Relaxed structures: TiNbZn4

In TiNbZn4, every Nb atom was replaced by V, Hf or W. Each began in the structure of TiNbZn4, and the atoms and the lattice relaxed within its symmetry.

TiNbZn4 (F-43m), relaxed in HSE12:
{"group": "F-43m", "cell": {"a": 7.103}, "sites": [["Nb", "4c", 0.25, 0.25, 0.25], ["Ti", "4a", 0, 0, 0], ["Zn", "16e", 0.125, 0.125, 0.625]]}

TiVZn4 (F-43m), spin-polarized, not the ground state, relaxed in PBEsol:
{"group": "F-43m", "cell": {"a": 6.941}, "sites": [["Ti", "4a", 0, 0, 0], ["V", "4c", 0.25, 0.25, 0.25], ["Zn", "16e", 0.1248, 0.1248, 0.6248]]}

TiVZn4 (F-43m), spin-polarized, not the ground state, relaxed in HSE06:
{"group": "F-43m", "cell": {"a": 7.108}, "sites": [["Ti", "4a", 0, 0, 0], ["V", "4c", 0.25, 0.25, 0.25], ["Zn", "16e", 0.1253, 0.1253, 0.6253]]}

TiHfZn4 (F-43m), spin-polarized, relaxed in PBEsol:
{"group": "F-43m", "cell": {"a": 7.132}, "sites": [["Hf", "4c", 0.25, 0.25, 0.25], ["Ti", "4a", 0, 0, 0], ["Zn", "16e", 0.1252, 0.1252, 0.6252]]}

TiHfZn4 (F-43m), spin-polarized, relaxed in HSE06:
{"group": "F-43m", "cell": {"a": 7.254}, "sites": [["Hf", "4c", 0.25, 0.25, 0.25], ["Ti", "4a", 0, 0, 0], ["Zn", "16e", 0.1251, 0.1251, 0.6251]]}

TiHfZn4 (F-43m), spin-polarized, relaxed in HSE12:
{"group": "F-43m", "cell": {"a": 7.253}, "sites": [["Hf", "4c", 0.25, 0.25, 0.25], ["Ti", "4a", 0, 0, 0], ["Zn", "16e", 0.125, 0.125, 0.625]]}

TiWZn4 (F-43m), relaxed in PBEsol:
{"group": "F-43m", "cell": {"a": 6.912}, "sites": [["Ti", "4a", 0, 0, 0], ["W", "4c", 0.25, 0.25, 0.25], ["Zn", "16e", 0.1248, 0.1248, 0.6248]]}

TiWZn4 (F-43m), relaxed in HSE06:
{"group": "F-43m", "cell": {"a": 6.985}, "sites": [["Ti", "4a", 0, 0, 0], ["W", "4c", 0.25, 0.25, 0.25], ["Zn", "16e", 0.1246, 0.1246, 0.6246]]}

TiWZn4 (F-43m), relaxed in HSE12:
{"group": "F-43m", "cell": {"a": 6.978}, "sites": [["Ti", "4a", 0, 0, 0], ["W", "4c", 0.25, 0.25, 0.25], ["Zn", "16e", 0.1245, 0.1245, 0.6245]]}

TiHfZn4 (F-43m), held on the lattice of TiNbZn4, spin-polarized, relaxed in r2SCAN:
{"group": "F-43m", "cell": {"a": 7.063}, "sites": [["Hf", "4c", 0.25, 0.25, 0.25], ["Ti", "4a", 0, 0, 0], ["Zn", "16e", 0.1252, 0.1252, 0.6252]]}

TiHfZn4 (F-43m), held on the lattice of TiNbZn4, spin-polarized, relaxed in PBEsol:
{"group": "F-43m", "cell": {"a": 7.018}, "sites": [["Hf", "4c", 0.25, 0.25, 0.25], ["Ti", "4a", 0, 0, 0], ["Zn", "16e", 0.1253, 0.1253, 0.6253]]}

TiHfZn4 (F-43m), held on the lattice of TiNbZn4, spin-polarized, relaxed in HSE06:
{"group": "F-43m", "cell": {"a": 7.107}, "sites": [["Hf", "4c", 0.25, 0.25, 0.25], ["Ti", "4a", 0, 0, 0], ["Zn", "16e", 0.1251, 0.1251, 0.6251]]}

TiHfZn4 (F-43m), held on the lattice of TiNbZn4, spin-polarized, relaxed in HSE12:
{"group": "F-43m", "cell": {"a": 7.103}, "sites": [["Hf", "4c", 0.25, 0.25, 0.25], ["Ti", "4a", 0, 0, 0], ["Zn", "16e", 0.1251, 0.1251, 0.6251]]}
